AgKTa2S6 (Cmmm)

AgKTa2S6 was modelled from NaLiTa2O6 (Cmmm; itself made from LiTaO3 by substitution) by replacing O by S, then replacing Na by Ag, then replacing Li by K.

Method
The geometry is from r2SCAN (VASP, 520 eV cutoff) under symmetry constraints. Values from PBEsol (GPAW) and the machine-learned potential PET-MAD-S 1.6 follow a separate relaxation.

Computing times, on virtual CPUs of a shared Intel Xeon server
Method | k-points | One run
r2SCAN (VASP) | 6×6×7 | not given
PBEsol (GPAW) | 6×6×7 | 3.9 min on 2 CPUs
PET-MAD-S 1.6 | n/a | under 1 s on 1 CPU
One run is the wall time to compute the 10-atom cell from scratch, at fixed geometry with those k-points, plus any analysis of its bands, orbitals and charges, which differs between methods.

A machine-learned potential finds that this structure, once disturbed, distorts and gains at least 99 meV per atom. The formation energy's elemental references include the S8 molecule. The density of states is a broadened average over interpolated bands, and can be 20% or more from the value at the Fermi level itself.

Structure
The crystal is orthorhombic (Cmmm). Its primitive cell in POSCAR format:
AgKTa2S6
1.0
4.7226 -4.6421 0
4.7226 4.6421 0
0 0 4.833
K S Ag Ta
1 6 1 2
Direct
0.5 0.5 0.5
0 0.5 0.5
0.8291 0.1709 0
0.6867 0.6867 0
0.5 0 0.5
0.3133 0.3133 0
0.1709 0.8291 0
0 0 0.5
0 0.5 0
0.5 0 0

Properties
Formation energy (eV/atom): r2SCAN gives −0.861, PBEsol gives −0.733, PET-MAD-S 1.6 gives −0.886
Volume per atom (Å³): r2SCAN gives 21.19, PBEsol gives 20.54, PET-MAD-S 1.6 gives 21.22
Density of states at E_F (states/eV per atom): r2SCAN gives 0.19, PBEsol gives 0.25

It has no band gap in r2SCAN, and the states at the Fermi level are mainly S p and Ta d.

Stability
At 0 K, PET-MAD-S 1.6 finds it unstable, with imaginary vibration at the zone centre (down to 121i cm⁻¹).